Relaxed structures: FeCoSi

Biaxial strain was applied to FeCoSi in the (0001) plane. Positive strain is tensile. Indices refer to the conventional cell of the ordered crystal (P-3m1). The atoms and the rest of the lattice relaxed, so that the only stress is the imposed one.

FeCoSi (P-3m1), -1.2% biaxial strain in the (0001) plane, spin-polarized, relaxed in PBE (VASP):
{"group": "P-3m1", "cell": {"a": 3.898, "c": 4.906}, "sites": [["Co", "2d", "1/3", "2/3", 0.6762], ["Fe", "1a", 0, 0, 0], ["Fe", "1b", 0, 0, 0.5], ["Si", "2d", "1/3", "2/3", 0.1809]]}

FeCoSi (P-3m1), +1.2% biaxial strain in the (0001) plane, spin-polarized, relaxed in PBE (VASP):
{"group": "P-3m1", "cell": {"a": 3.993, "c": 4.833}, "sites": [["Co", "2d", "1/3", "2/3", 0.6754], ["Fe", "1a", 0, 0, 0], ["Fe", "1b", 0, 0, 0.5], ["Si", "2d", "1/3", "2/3", 0.1803]]}

FeCoSi (P-3m1), +2.4% biaxial strain in the (0001) plane, spin-polarized, relaxed in PBE (VASP):
{"group": "P-3m1", "cell": {"a": 4.04, "c": 4.802}, "sites": [["Co", "2d", "1/3", "2/3", 0.6755], ["Fe", "1a", 0, 0, 0], ["Fe", "1b", 0, 0, 0.5], ["Si", "2d", "1/3", "2/3", 0.1802]]}

FeCoSi (P-3m1), +2.4% biaxial strain in the (0001) plane, other dimensions held, spin-polarized, relaxed in PBE (VASP):
{"group": "P-3m1", "cell": {"a": 4.04, "c": 4.867}, "sites": [["Co", "2d", "1/3", "2/3", 0.6753], ["Fe", "1a", 0, 0, 0], ["Fe", "1b", 0, 0, 0.5], ["Si", "2d", "1/3", "2/3", 0.1812]]}
